Relaxed structures: Hf4AuAgAl6

One point defect at a time was put into Hf4AuAgAl6: Al vacancy (next to 2 Ag and 4 Al); Al vacancy (next to 4 Al and 2 Au); Au-on-Hf antisite (next to 2 Ag, 9 Al, 1 Au and 4 Hf). The perfect cell has 36 atoms. Its lattice was held, and the atoms relaxed.

A neutral Al vacancy (next to 2 Ag and 4 Al) in Hf4AuAgAl6 (C2/m), 36-atom cell, relaxed in PBEsol (VASP):
35
Lattice="8.9944 0 -0.0084 -4.4972 7.9307 0.0042 -3.1057 0 8.6117" pbc="T T T"
Al 6.786 1.37 -0.007
Ag 4.497 2.644 -0.004
Al 2.209 3.917 -0.002
Ag -0.052 5.363 0.03
Al 2.249 6.609 -0.002
Al -2.292 4.117 0.06
Hf 4.517 0.006 1.621
Hf -0.007 2.643 1.606
Hf 4.444 5.261 1.665
Al -2.982 7.796 2.072
Al 5.954 2.659 2.156
Al 1.45 5.279 2.154
Hf 7.451 0.003 2.657
Hf 2.938 2.621 2.675
Hf -1.554 5.257 2.743
Al 0.704 1.314 4.241
Au 2.946 0.008 4.294
Al 5.193 1.325 4.293
Au -1.553 2.644 4.306
Al 0.696 3.962 4.31
Au 2.942 5.28 4.309
Al -3.801 6.609 4.308
Al 0.696 6.609 4.304
Al -3.81 3.973 4.37
Hf -1.551 0.03 5.869
Hf 2.951 2.666 5.928
Hf -1.562 5.284 5.946
Al 4.438 0.008 6.449
Al -0.065 2.628 6.447
Al -4.62 5.422 6.544
Hf 1.445 0.026 6.938
Hf -3.098 2.644 7.006
Hf 1.372 5.281 6.983
Al -0.814 1.17 8.551
Ag 1.443 7.855 8.578

A neutral Al vacancy (next to 4 Al and 2 Au) in Hf4AuAgAl6 (C2/m), 36-atom cell, relaxed in PBEsol (VASP):
35
Lattice="8.9944 0 -0.0084 -4.4972 7.9307 0.0042 -3.1057 0 8.6117" pbc="T T T"
Al 2.249 1.322 -0.002
Al 6.746 1.322 -0.006
Ag 0 5.287 0
Al 2.249 6.605 0.008
Ag -4.499 7.927 0.028
Al -2.258 6.617 0.06
Hf -0.02 2.675 1.596
Hf 4.49 5.302 1.635
Hf -0.021 7.93 1.635
Al 5.955 2.66 2.142
Al 1.464 5.266 2.148
Al 1.426 0.128 2.249
Hf 7.411 0 2.692
Hf 2.986 2.659 2.651
Hf -1.559 5.295 2.702
Al 5.193 1.322 4.299
Au -1.496 2.543 4.254
Al 0.723 3.83 4.251
Al -3.753 4.007 4.314
Au 2.944 5.287 4.302
Al 0.647 6.568 4.297
Au 2.888 0.1 4.353
Al -3.828 6.745 4.361
Hf 2.974 2.644 5.907
Hf -1.546 5.279 5.91
Hf -6.092 7.916 5.961
Al -0.035 2.515 6.358
Al -4.57 5.308 6.464
Al -0.066 7.915 6.461
Hf -3.085 2.645 6.976
Hf 1.398 5.272 6.968
Hf -3.086 7.9 7.015
Ag 1.393 2.647 8.583
Al -0.848 3.957 8.552
Al 3.64 3.969 8.595

A neutral Au-on-Hf antisite (next to 2 Ag, 9 Al, 1 Au and 4 Hf) in Hf4AuAgAl6 (C2/m), 36-atom cell, relaxed in PBEsol (VASP):
36
Lattice="8.9944 0 -0.0084 -4.4972 7.9307 0.0042 -3.1057 0 8.6117" pbc="T T T"
Ag 4.506 2.621 0.021
Ag 0.009 5.309 0.025
Au 4.325 0 1.488
Hf 0 2.627 1.642
Hf 4.498 5.303 1.638
Al 1.374 0 2.16
Al 6.017 2.742 2.158
Al 1.52 5.189 2.162
Hf 7.297 0 2.642
Hf 2.995 2.547 2.666
Hf -1.503 5.384 2.67
Au 2.938 0 4.306
Al 0.681 1.311 4.309
Au -1.535 2.674 4.304
Al -3.783 3.98 4.306
Al 0.714 3.951 4.301
Au 2.962 5.257 4.3
Al -3.816 6.62 4.313
Al 5.213 1.351 4.367
Al 0.716 6.58 4.371
Hf -1.541 0 5.915
Hf 2.984 2.642 5.922
Hf -1.513 5.289 5.926
Al 4.415 0 6.461
Al -0.06 2.632 6.459
Al -4.557 5.299 6.463
Hf -3.103 2.677 6.98
Hf 1.394 5.254 6.976
Hf 1.391 0 7.052
Ag 5.879 0 8.596
Al -0.92 1.337 8.581
Al 3.697 1.369 8.583
Al -0.853 3.946 8.606
Al -5.35 3.985 8.61
Al -5.418 6.593 8.585
Al -0.8 6.561 8.587
